Tetragonal CoGeOS from first principles

The starting structure is a calculated one from the Open Quantum Materials Database.

We optimised the atoms and lattice with plane-wave r2SCAN+rVV10 in VASP, keeping the symmetry. For comparison we relaxed it with rev-vdW-DF2 (VASP).

Computing times, on virtual CPUs of a shared Intel Xeon server
Method | k-points | One run
r2SCAN+rVV10 (VASP) | 11×11×3 | not given
rev-vdW-DF2 (VASP) | 11×11×3 | not given
r2SCAN (VASP) | 11×11×3 | not given
HSE06 (VASP) | 6×6×2 | not given
PBEsol+DMFT (w2dynamics) | 10×10×4 | 4.8 min on 8 CPUs
One run is the wall time to compute the 8-atom cell from scratch, at fixed geometry with those k-points, plus any analysis of its bands, orbitals and charges, which differs between methods. DMFT's k-points and times are for primitive cells, which can have fewer atoms, and one run covers its bands and all the iterations of its loop.

A machine-learned potential finds that this structure, once disturbed, distorts and gains at least 666 meV per atom. The properties listed below are for a state with no moment on Co. The formation energy's elemental references include the S8 molecule. Optical values are for the mean permittivity over polarisations, from direct transitions, broadened by 0.1 eV or more, and lack excitons, local fields and phonons. They have a k-mesh of their own (22×22×6), which can leave them a few per cent off. Free electrons have Gaussian fillings of 0.2 eV here, and an assumed damping of 0.1 eV. In tests on known metals, the reflectance of orange or red light was typically 5 points off, but up to 30 in coloured ones such as copper and gold. In tests on known crystals, the index and extinction at 193 nm were typically 0.1 off, and at times 0.6. The density of states is a broadened average over interpolated bands, and can be 20% or more from the value at the Fermi level itself.

The crystal is tetragonal (P4/nmm). Its primitive cell in POSCAR format:
CoGeOS
1.0
3.2983 0 0
0 3.2983 0
0 0 12.3662
O S Co Ge
2 2 2 2
Direct
0 0 0
0.5 0.5 0
0.5 0 0.6117
0 0.5 0.3883
0.5 0 0.4421
0 0.5 0.5579
0.5 0 0.9096
0 0.5 0.0904

Property | Method and value
Formation energy (eV/atom) | r2SCAN+rVV10 gives −0.556, rev-vdW-DF2 gives −0.633
Volume per atom (Å³) | r2SCAN+rVV10 gives 16.82, rev-vdW-DF2 gives 17.02
Reflectance at 589 nm (%) | r2SCAN+rVV10 gives 40.7, rev-vdW-DF2 gives 46.1
Refractive index at 589 nm | r2SCAN+rVV10 gives 2.41, rev-vdW-DF2 gives 1.76
Extinction coefficient at 193 nm | r2SCAN+rVV10 gives 0.91, rev-vdW-DF2 gives 1.18
Density of states at E_F (states/eV per atom) | r2SCAN+rVV10 gives 0.46, rev-vdW-DF2 gives 0.49

It has no band gap in r2SCAN+rVV10, and the states at the Fermi level are mainly Co d. Dynamical mean-field theory (PBEsol+DMFT in w2dynamics; U = 8.1 eV and J = 0.88 eV on Co d; a static U of 8 eV on O p and 3 eV on S p) describes the paramagnet at 600 K. Such results depend on U and J, and some true Mott insulators stay metals. The paramagnet is a Fermi liquid. It has a mass enhancement of 1.8 and no large unscreened d moment.